Relaxed structures: Ge2SiC

Biaxial strain was applied to Ge2SiC in the (001) plane. Positive strain is tensile. Indices refer to the conventional cell of the ordered crystal (Pmm2). The atoms and the rest of the lattice relaxed, so that the only stress is the imposed one.

Ge2SiC (Pmm2), relaxed in optPBE-vdW (VASP) (doubtful: the k-mesh, or the interpolation on it, may be too coarse):
{"group": "Pmm2", "cell": {"a": 3.23, "b": 3.824, "c": 5.37}, "sites": [["C", "1c", 0.5, 0, 0.2425], ["Ge", "1b", 0, 0.5, 0.7834], ["Ge", "1d", 0.5, 0.5, 0.4238], ["Si", "1a", 0, 0, 0.0503]]}

Ge2SiC (Pmm2), relaxed in r2SCAN+D3(BJ)-ATM (our DFT code) (doubtful: the k-mesh, or the interpolation on it, may be too coarse):
{"group": "Pmm2", "cell": {"a": 3.185, "b": 3.756, "c": 5.271}, "sites": [["C", "1c", 0.5, 0, 0.2449], ["Ge", "1b", 0, 0.5, 0.7816], ["Ge", "1d", 0.5, 0.5, 0.4235], ["Si", "1a", 0, 0, 0.0499]]}

Ge2SiC (Pmm2), -1.5% biaxial strain in the (001) plane, relaxed in r2SCAN (our DFT code) (doubtful: the k-mesh, or the interpolation on it, may be too coarse):
{"group": "Pmm2", "cell": {"a": 3.15, "b": 3.71, "c": 5.347}, "sites": [["C", "1c", 0.5, 0, 0.2447], ["Ge", "1b", 0, 0.5, 0.7811], ["Ge", "1d", 0.5, 0.5, 0.4243], ["Si", "1a", 0, 0, 0.0499]]}

Ge2SiC (Pmm2), -1.5% biaxial strain in the (001) plane, relaxed in PBEsol (our DFT code) (doubtful: the k-mesh, or the interpolation on it, may be too coarse):
{"group": "Pmm2", "cell": {"a": 3.129, "b": 3.706, "c": 5.352}, "sites": [["C", "1c", 0.5, 0, 0.2465], ["Ge", "1b", 0, 0.5, 0.7815], ["Ge", "1d", 0.5, 0.5, 0.4215], ["Si", "1a", 0, 0, 0.0506]]}

Ge2SiC (Pmm2), -1.5% biaxial strain in the (001) plane, relaxed in optPBE-vdW (VASP) (doubtful: the k-mesh, or the interpolation on it, may be too coarse):
{"group": "Pmm2", "cell": {"a": 3.18, "b": 3.764, "c": 5.43}, "sites": [["C", "1c", 0.5, 0, 0.2428], ["Ge", "1b", 0, 0.5, 0.7828], ["Ge", "1d", 0.5, 0.5, 0.4242], ["Si", "1a", 0, 0, 0.0502]]}

Ge2SiC (Pmm2), -1.5% biaxial strain in the (001) plane, relaxed in r2SCAN+D3(BJ)-ATM (our DFT code) (doubtful: the k-mesh, or the interpolation on it, may be too coarse):
{"group": "Pmm2", "cell": {"a": 3.138, "b": 3.7, "c": 5.328}, "sites": [["C", "1c", 0.5, 0, 0.2453], ["Ge", "1b", 0, 0.5, 0.781], ["Ge", "1d", 0.5, 0.5, 0.4239], ["Si", "1a", 0, 0, 0.0498]]}

Ge2SiC (Pmm2), +1.5% biaxial strain in the (001) plane, relaxed in r2SCAN (our DFT code) (doubtful: the k-mesh, or the interpolation on it, may be too coarse):
{"group": "Pmm2", "cell": {"a": 3.246, "b": 3.823, "c": 5.236}, "sites": [["C", "1c", 0.5, 0, 0.2436], ["Ge", "1b", 0, 0.5, 0.7826], ["Ge", "1d", 0.5, 0.5, 0.4237], ["Si", "1a", 0, 0, 0.05]]}

Ge2SiC (Pmm2), +1.5% biaxial strain in the (001) plane, relaxed in PBEsol (our DFT code) (doubtful: the k-mesh, or the interpolation on it, may be too coarse):
{"group": "Pmm2", "cell": {"a": 3.224, "b": 3.819, "c": 5.232}, "sites": [["C", "1c", 0.5, 0, 0.2454], ["Ge", "1b", 0, 0.5, 0.7832], ["Ge", "1d", 0.5, 0.5, 0.4204], ["Si", "1a", 0, 0, 0.0509]]}

Ge2SiC (Pmm2), +1.5% biaxial strain in the (001) plane, relaxed in optPBE-vdW (VASP) (doubtful: the k-mesh, or the interpolation on it, may be too coarse):
{"group": "Pmm2", "cell": {"a": 3.277, "b": 3.879, "c": 5.319}, "sites": [["C", "1c", 0.5, 0, 0.2419], ["Ge", "1b", 0, 0.5, 0.7843], ["Ge", "1d", 0.5, 0.5, 0.4234], ["Si", "1a", 0, 0, 0.0504]]}

Ge2SiC (Pmm2), +1.5% biaxial strain in the (001) plane, relaxed in r2SCAN+D3(BJ)-ATM (our DFT code) (doubtful: the k-mesh, or the interpolation on it, may be too coarse):
{"group": "Pmm2", "cell": {"a": 3.234, "b": 3.813, "c": 5.217}, "sites": [["C", "1c", 0.5, 0, 0.2443], ["Ge", "1b", 0, 0.5, 0.7826], ["Ge", "1d", 0.5, 0.5, 0.4233], ["Si", "1a", 0, 0, 0.0499]]}

Ge2SiC (Pmm2), +3% biaxial strain in the (001) plane, relaxed in r2SCAN (our DFT code) (doubtful: the k-mesh, or the interpolation on it, may be too coarse):
{"group": "Pmm2", "cell": {"a": 3.294, "b": 3.879, "c": 5.162}, "sites": [["C", "1c", 0.5, 0, 0.2434], ["Ge", "1b", 0, 0.5, 0.7825], ["Ge", "1d", 0.5, 0.5, 0.4246], ["Si", "1a", 0, 0, 0.0495]]}

Ge2SiC (Pmm2), +3% biaxial strain in the (001) plane, relaxed in PBEsol (our DFT code) (doubtful: the k-mesh, or the interpolation on it, may be too coarse):
{"group": "Pmm2", "cell": {"a": 3.272, "b": 3.875, "c": 5.172}, "sites": [["C", "1c", 0.5, 0, 0.2449], ["Ge", "1b", 0, 0.5, 0.7842], ["Ge", "1d", 0.5, 0.5, 0.4197], ["Si", "1a", 0, 0, 0.0512]]}

Ge2SiC (Pmm2), +3% biaxial strain in the (001) plane, relaxed in optPBE-vdW (VASP) (doubtful: the k-mesh, or the interpolation on it, may be too coarse):
{"group": "Pmm2", "cell": {"a": 3.325, "b": 3.936, "c": 5.261}, "sites": [["C", "1c", 0.5, 0, 0.2417], ["Ge", "1b", 0, 0.5, 0.7849], ["Ge", "1d", 0.5, 0.5, 0.4229], ["Si", "1a", 0, 0, 0.0504]]}

Ge2SiC (Pmm2), +3% biaxial strain in the (001) plane, relaxed in r2SCAN+D3(BJ)-ATM (our DFT code) (doubtful: the k-mesh, or the interpolation on it, may be too coarse):
{"group": "Pmm2", "cell": {"a": 3.281, "b": 3.87, "c": 5.144}, "sites": [["C", "1c", 0.5, 0, 0.2439], ["Ge", "1b", 0, 0.5, 0.7826], ["Ge", "1d", 0.5, 0.5, 0.424], ["Si", "1a", 0, 0, 0.0494]]}

Ge2SiC (Pmm2), +3% biaxial strain in the (001) plane, other dimensions held, relaxed in r2SCAN (our DFT code) (doubtful: the k-mesh, or the interpolation on it, may be too coarse):
{"group": "Pmm2", "cell": {"a": 3.294, "b": 3.879, "c": 5.29}, "sites": [["C", "1c", 0.5, 0, 0.2418], ["Ge", "1b", 0, 0.5, 0.7833], ["Ge", "1d", 0.5, 0.5, 0.4246], ["Si", "1a", 0, 0, 0.0503]]}

Ge2SiC (Pmm2), +3% biaxial strain in the (001) plane, other dimensions held, relaxed in PBEsol (our DFT code) (doubtful: the k-mesh, or the interpolation on it, may be too coarse):
{"group": "Pmm2", "cell": {"a": 3.272, "b": 3.875, "c": 5.291}, "sites": [["C", "1c", 0.5, 0, 0.2433], ["Ge", "1b", 0, 0.5, 0.784], ["Ge", "1d", 0.5, 0.5, 0.4211], ["Si", "1a", 0, 0, 0.0515]]}

Ge2SiC (Pmm2), +3% biaxial strain in the (001) plane, other dimensions held, relaxed in optPBE-vdW (VASP) (doubtful: the k-mesh, or the interpolation on it, may be too coarse):
{"group": "Pmm2", "cell": {"a": 3.325, "b": 3.936, "c": 5.375}, "sites": [["C", "1c", 0.5, 0, 0.24], ["Ge", "1b", 0, 0.5, 0.785], ["Ge", "1d", 0.5, 0.5, 0.4242], ["Si", "1a", 0, 0, 0.0508]]}

Ge2SiC (Pmm2), +3% biaxial strain in the (001) plane, other dimensions held, relaxed in r2SCAN+D3(BJ)-ATM (our DFT code) (doubtful: the k-mesh, or the interpolation on it, may be too coarse):
{"group": "Pmm2", "cell": {"a": 3.281, "b": 3.87, "c": 5.27}, "sites": [["C", "1c", 0.5, 0, 0.2424], ["Ge", "1b", 0, 0.5, 0.7832], ["Ge", "1d", 0.5, 0.5, 0.4242], ["Si", "1a", 0, 0, 0.0502]]}
